Relaxed structures from a DFT study of interstitial H in InP (F-43m)

They can include metastable forms, forms that only their symmetry keeps from distorting, and reference structures, such as a clean host or a free molecule. Many lattices were held, and may come from another functional.

A supercell with the defect (1 H, 32 In and 32 P atoms, charge +1), relaxed in r2SCAN:
65
Lattice="0 11.8937 0 -11.8937 0 0 0 0 11.8937" pbc="T T T"
In -8.947 3.002 0.003
In -2.978 2.973 0.005
In -5.95 5.944 0.005
In -0.013 5.937 0.007
In -2.986 8.91 0.007
In -5.92 11.869 0.004
In -0.084 0.048 0.078
In -8.875 8.84 0.077
P -10.405 1.494 1.488
P -4.465 1.486 1.486
P -7.437 4.457 1.485
P -1.495 4.454 1.49
P -10.424 7.404 1.513
P -4.468 7.427 1.49
P -7.429 10.411 1.488
P -1.519 10.392 1.514
In -8.916 0.007 2.967
In -2.986 0.006 2.981
In -5.947 2.976 2.969
In -0.011 2.972 2.972
In -8.917 5.936 2.981
In -2.98 5.942 2.974
In -5.951 8.911 2.972
In -0.013 8.91 2.98
P -10.425 4.47 4.446
P -10.407 10.409 4.437
P -4.452 10.39 4.445
P -7.433 1.489 4.456
P -1.49 1.485 4.46
P -4.464 4.458 4.459
P -7.437 7.431 4.46
P -1.495 7.427 4.462
In -5.905 0.004 5.899
In -8.918 3.017 5.9
In -2.975 2.976 5.941
In -5.947 5.947 5.941
In -0.01 5.944 5.943
In -8.947 8.914 5.915
In -2.978 8.912 5.943
In -0.008 11.869 5.916
P -10.445 1.535 7.383
P -4.462 1.489 7.428
P -7.433 4.46 7.429
P -1.49 4.457 7.431
P -10.405 7.429 7.422
P -4.466 7.432 7.431
P -7.387 10.371 7.382
P -1.494 10.411 7.423
In -8.565 0.356 8.562
In -2.972 0.007 8.91
In -5.905 3.017 8.913
In -0.008 3.002 8.942
In -2.987 5.935 8.91
In -8.916 5.95 8.91
In -0.085 8.837 8.868
In -5.92 8.915 8.942
H -9.811 11.009 9.798
P -7.387 1.535 10.441
P -1.494 1.494 10.399
P -10.407 4.481 10.402
P -4.452 4.471 10.42
P -7.429 7.429 10.399
P -1.52 7.402 10.419
P -4.442 10.409 10.402
P -10.627 10.191 10.619

A supercell with the defect (1 H, 108 In and 108 P atoms, charge +1), relaxed in r2SCAN:
217
Lattice="0 17.8406 0 -17.8406 0 0 0 0 17.8406" pbc="T T T"
In -5.947 0.002 0.004
In -14.892 3.005 0.007
In -8.911 2.972 0.005
In -2.983 2.985 0.005
In -5.948 5.948 0.003
In -11.895 5.956 0.005
In -0.009 5.962 0.009
In -14.865 8.92 0.004
In -8.919 8.919 0.003
In -2.98 8.916 0.003
In -11.882 11.884 0.005
In -5.952 11.888 0.003
In -0.006 11.872 0.006
In -8.906 14.858 0.009
In -2.995 14.861 0.006
In -11.863 17.816 0.007
In -0.089 0.049 0.089
In -14.818 14.778 0.089
P -16.349 1.494 1.495
P -10.407 1.488 1.488
P -4.461 1.489 1.488
P -13.379 4.461 1.488
P -7.432 4.461 1.489
P -1.488 4.463 1.488
P -16.352 7.437 1.49
P -10.406 7.435 1.489
P -4.463 7.431 1.49
P -13.378 10.406 1.488
P -7.436 10.404 1.49
P -1.494 10.398 1.494
P -16.371 13.342 1.525
P -10.404 13.38 1.488
P -4.469 13.373 1.494
P -1.525 16.337 1.525
P -13.374 16.358 1.495
P -7.431 16.355 1.49
In -14.868 -0.001 2.986
In -8.916 0.001 2.976
In -2.999 0.005 3
In -11.894 2.973 2.977
In -5.947 2.977 2.976
In -0.004 2.985 2.983
In -8.919 5.948 2.975
In -2.977 5.948 2.978
In -14.866 5.951 2.976
In -11.89 8.92 2.976
In -5.949 8.918 2.977
In -0.003 8.915 2.98
In -14.862 11.868 3
In -8.919 11.89 2.978
In -2.978 11.889 2.979
In -11.882 14.863 2.983
In -5.952 14.864 2.98
In -0.006 14.861 2.995
P -13.38 1.487 4.462
P -7.433 1.489 4.46
P -1.488 1.489 4.461
P -16.352 4.465 4.462
P -10.406 4.461 4.457
P -4.461 4.461 4.462
P -13.378 7.434 4.46
P -7.434 7.433 4.462
P -1.49 7.431 4.463
P -16.359 10.394 4.473
P -10.406 10.406 4.462
P -4.463 10.404 4.463
P -13.378 13.379 4.461
P -7.436 13.377 4.463
P -1.494 13.373 4.469
P -4.473 16.349 4.473
P -16.355 16.353 4.464
P -10.402 16.355 4.462
In -11.889 0.001 5.945
In -0.004 0.002 5.947
In -14.866 2.978 5.945
In -8.918 2.978 5.944
In -2.976 2.977 5.947
In -11.889 5.95 5.944
In -5.947 5.948 5.947
In -0.002 5.948 5.948
In -8.919 8.92 5.947
In -2.977 8.918 5.949
In -11.89 11.891 5.947
In -5.949 11.891 5.949
In -14.865 14.863 5.947
In -8.919 14.865 5.948
In -5.951 0.003 5.952
In -14.864 8.916 5.952
In -0.003 11.888 5.952
In -2.98 14.864 5.952
P -16.354 1.49 7.429
P -10.404 1.49 7.429
P -4.46 1.489 7.433
P -13.378 4.463 7.429
P -7.432 4.461 7.433
P -1.489 4.462 7.433
P -16.357 7.437 7.431
P -10.406 7.435 7.433
P -4.461 7.433 7.435
P -13.378 10.407 7.433
P -7.434 10.406 7.435
P -1.49 10.404 7.436
P -16.352 13.378 7.431
P -10.406 13.378 7.433
P -4.463 13.377 7.436
P -13.377 16.354 7.429
P -7.431 16.351 7.431
P -1.49 16.355 7.431
In -14.858 0.009 8.904
In -8.905 0.009 8.905
In -2.976 0.001 8.916
In -11.884 2.983 8.91
In -5.943 2.978 8.918
In -0.005 2.972 8.911
In -2.974 5.948 8.919
In -14.858 5.962 8.905
In -8.916 5.951 8.916
In -11.889 8.924 8.918
In -5.947 8.92 8.919
In -0.002 8.919 8.919
In -14.866 11.891 8.916
In -8.919 11.893 8.919
In -2.977 11.89 8.919
In -11.895 14.862 8.911
In -5.948 14.865 8.919
In -0.009 14.858 8.906
P -13.375 1.493 10.399
P -7.429 1.49 10.404
P -1.488 1.488 10.407
P -16.367 4.487 10.38
P -10.403 4.464 10.404
P -4.457 4.461 10.407
P -13.378 7.438 10.404
P -7.432 7.435 10.406
P -1.489 7.435 10.406
P -16.352 10.405 10.402
P -10.406 10.41 10.407
P -4.461 10.406 10.406
P -13.379 13.38 10.407
P -7.432 13.378 10.406
P -1.488 13.38 10.404
P -10.38 16.341 10.38
P -16.352 16.356 10.381
P -4.462 16.355 10.402
In -11.836 0.009 11.836
In -14.858 3.031 11.836
In -5.945 0.001 11.889
In -8.909 2.983 11.885
In -2.977 2.973 11.894
In -5.944 5.95 11.889
In -11.885 5.958 11.885
In -0.005 5.956 11.895
In -14.866 8.922 11.889
In -8.918 8.924 11.889
In -2.976 8.92 11.89
In -11.894 11.89 11.894
In -5.947 11.891 11.89
In -0.004 11.884 11.882
In -14.892 14.86 11.863
In -8.911 14.862 11.895
In -2.983 14.863 11.882
In -0.007 17.816 11.863
P -16.386 1.543 13.324
P -13.325 16.323 13.324
P -10.399 1.493 13.375
P -4.461 1.487 13.38
P -13.375 4.468 13.375
P -7.429 4.463 13.378
P -1.488 4.461 13.379
P -16.354 7.439 13.377
P -10.404 7.438 13.378
P -4.46 7.435 13.378
P -13.38 10.406 13.38
P -7.433 10.407 13.378
P -1.488 10.406 13.378
P -16.349 13.372 13.374
P -10.407 13.38 13.379
P -4.461 13.379 13.378
P -7.429 16.354 13.377
P -1.495 16.358 13.374
In -14.507 0.361 14.506
In -0.089 14.778 14.818
In -8.903 0.009 14.859
In -2.986 -0.001 14.869
In -11.836 3.031 14.858
In -5.945 2.978 14.866
In -0.007 3.005 14.892
In -14.858 5.964 14.859
In -8.905 5.962 14.859
In -2.976 5.951 14.866
In -11.889 8.922 14.866
In -5.952 8.916 14.864
In -0.004 8.92 14.865
In -14.868 11.882 14.869
In -8.916 11.891 14.866
In -2.999 11.868 14.862
In -11.863 14.861 14.892
In -5.947 14.863 14.865
H -15.754 16.954 15.754
P -1.495 1.494 16.35
P -13.374 13.372 16.35
P -13.324 1.543 16.386
P -7.429 1.49 16.354
P -16.352 4.486 16.352
P -10.38 4.487 16.367
P -4.462 4.465 16.353
P -13.377 7.439 16.354
P -7.431 7.436 16.357
P -1.49 7.437 16.353
P -16.355 10.403 16.355
P -10.402 10.405 16.352
P -4.473 10.394 16.359
P -1.525 13.342 16.371
P -7.431 13.378 16.353
P -10.381 16.356 16.352
P -4.464 16.353 16.355
P -16.573 16.135 16.573

A supercell with the defect (1 H, 32 In and 32 P atoms, charge +1), relaxed in HSE06 with r2SCAN's correction to the forces for the k-mesh:
65
Lattice="0 11.8446 0 -11.8446 0 0 0 0 11.8446" pbc="T T T"
In -8.907 2.986 0.003
In -2.961 2.963 0.006
In -5.923 5.919 0.006
In -0.007 5.914 0.007
In -2.971 8.873 0.008
In -5.891 11.822 0.006
In -0.091 0.043 0.091
In -8.834 8.807 0.078
P -10.359 1.487 1.481
P -4.44 1.484 1.479
P -7.402 4.439 1.478
P -1.482 4.439 1.483
P -10.375 7.377 1.506
P -4.445 7.397 1.483
P -1.516 10.347 1.516
P -7.392 10.372 1.481
In -8.876 0.007 2.956
In -2.974 0.008 2.975
In -5.918 2.966 2.958
In -0.005 2.962 2.962
In -8.877 5.912 2.968
In -2.963 5.918 2.963
In -5.921 8.875 2.961
In -0.008 8.873 2.971
P -7.396 1.485 4.436
P -1.477 1.483 4.442
P -4.44 4.442 4.44
P -10.375 4.454 4.428
P -7.401 7.403 4.44
P -1.483 7.397 4.445
P -4.43 10.349 4.429
P -10.359 10.368 4.42
In -5.876 0.006 5.877
In -8.874 3.007 5.877
In -2.957 2.965 5.918
In -5.917 5.925 5.918
In -0.005 5.919 5.922
In -8.906 8.877 5.892
In -2.961 8.876 5.92
In -0.002 11.823 5.894
P -10.392 1.531 7.352
P -4.436 1.485 7.397
P -7.396 4.447 7.398
P -1.477 4.44 7.402
P -10.357 7.401 7.393
P -4.44 7.404 7.401
P -7.349 10.329 7.35
P -1.481 10.372 7.391
In -8.519 0.355 8.522
In -0.079 8.805 8.833
In -2.956 0.007 8.876
In -5.875 3.006 8.876
In -0.003 2.987 8.908
In -8.876 5.926 8.876
In -2.968 5.913 8.877
In -5.891 8.877 8.907
H -9.801 11.014 9.794
P -7.349 1.531 10.394
P -1.481 1.488 10.359
P -10.358 4.462 10.359
P -4.428 4.456 10.376
P -7.393 7.402 10.357
P -1.506 7.376 10.375
P -4.419 10.369 10.359
P -10.588 10.149 10.586

A supercell with the defect (1 H, 32 In and 32 P atoms, charge +1), relaxed in PBEsol with r2SCAN's correction to the forces for the k-mesh:
65
Lattice="0 11.8636 0 -11.8636 0 0 0 0 11.8636" pbc="T T T"
In -8.921 2.996 0.007
In -2.967 2.967 0.007
In -5.932 5.931 0.007
In -0.008 5.924 0.009
In -2.974 8.889 0.009
In -5.9 11.839 0.009
In -0.081 0.05 0.08
In -8.848 8.818 0.079
P -10.373 1.493 1.485
P -4.448 1.487 1.484
P -7.412 4.449 1.483
P -1.486 4.446 1.486
P -10.393 7.388 1.511
P -4.451 7.411 1.486
P -7.404 10.388 1.485
P -1.511 10.368 1.512
In -8.889 0.009 2.961
In -2.975 0.007 2.977
In -5.928 2.97 2.966
In -0.007 2.966 2.967
In -8.89 5.923 2.976
In -2.969 5.929 2.969
In -5.932 8.889 2.967
In -0.008 8.89 2.975
P -7.409 1.488 4.445
P -1.481 1.486 4.45
P -10.393 4.462 4.435
P -4.447 4.451 4.448
P -7.413 7.416 4.45
P -10.375 10.387 4.425
P -4.436 10.367 4.435
P -1.486 7.411 4.451
In -5.889 0.006 5.889
In -8.892 3.008 5.889
In -2.964 2.97 5.928
In -5.929 5.933 5.93
In -0.007 5.929 5.931
In -8.922 8.893 5.903
In -2.968 8.891 5.931
In -0.004 11.84 5.903
P -10.417 1.536 7.364
P -4.445 1.488 7.409
P -1.481 4.449 7.413
P -7.409 4.452 7.41
P -10.373 7.412 7.403
P -4.449 7.416 7.413
P -7.36 10.343 7.362
P -1.485 10.388 7.403
In -8.538 0.357 8.544
In -0.082 8.816 8.847
In -2.961 0.01 8.888
In -5.889 3.008 8.892
In -0.004 2.997 8.924
In -8.889 5.937 8.889
In -2.976 5.921 8.89
In -5.9 8.894 8.924
H -9.781 10.988 9.769
P -7.36 1.536 10.421
P -1.485 1.495 10.373
P -10.374 4.475 10.376
P -4.436 4.462 10.394
P -7.403 7.413 10.373
P -1.512 7.386 10.393
P -4.423 10.388 10.376
P -10.604 10.158 10.601
